Cd2Pb2SeTe3 (P3m1)

This crystal was modelled from Cd2Hg2SeTe3 (P3m1; itself made from CdTe by substitution) by replacing Hg by Pb.

The geometry is from r2SCAN (our DFT code, 500 eV cutoff) under symmetry constraints. Single-point runs followed with the hybrid HSE06 (our DFT code). Values from PBEsol (our DFT code) and the machine-learned potential PET-OMat-S follow a separate relaxation.

Computing times, on virtual CPUs of a shared AMD EPYC server
Method | k-points | One run
r2SCAN (our DFT code) | 7×7×2 | 1.7 min on 1 CPU
PBEsol (our DFT code) | 7×7×2 | 53 s on 1 CPU
TASK (GPAW) | 7×7×2 | not given
HSE06 (our DFT code) | 4×4×1 | 88 s on 1 CPU
sX-LDA (VASP) | 4×4×1 | not given
PET-OMat-S | n/a | under 1 s on 1 CPU
One run is the wall time to compute the 8-atom cell from scratch, at fixed geometry with those k-points, plus any analysis of its bands, orbitals and charges, which differs between methods.

A machine-learned potential finds that this structure, once disturbed, distorts and gains at least 20 meV per atom. Spin-orbit coupling is left out of the properties listed below, though the crystal holds Pb and Te.

The crystal is trigonal (P3m1). Its primitive cell in POSCAR format:
Cd2Pb2SeTe3
1.0
4.6403 0 0
-2.3201 4.0186 0
0 0 16.7407
Se Cd Te Pb
1 2 3 2
Direct
0 0 0.9371
0 0 0.2626
0.6667 0.3333 0.4878
0.6667 0.3333 0.2068
0 0 0.4348
0.6667 0.3333 0.6604
0.6667 0.3333 0.0092
0 0 0.7514

Cd has 4 Te at 2.82 to 2.89 Å.

At 0 K, PBEsol finds a vibration that is very soft or unstable.

Property | Method and value
Band gap (eV) | r2SCAN gives 1.55, HSE06 gives 1.83, PBEsol gives 1.17
Formation energy (eV/atom) | r2SCAN gives −0.457, PBEsol gives −0.282, PET-OMat-S gives −0.386
Volume per atom (Å³) | r2SCAN gives 39.02, PBEsol gives 37.77, PET-OMat-S gives 40.13
Harmonic-mean electron mass (m_e) | PBEsol gives 0.246
Long-wavelength refractive index | PBEsol gives 3.00
Highest TO phonon at Γ (cm⁻¹) | PBEsol gives 148, PET-OMat-S gives 139

In r2SCAN the gap is indirect; the valence edge is mainly Te p and Se p.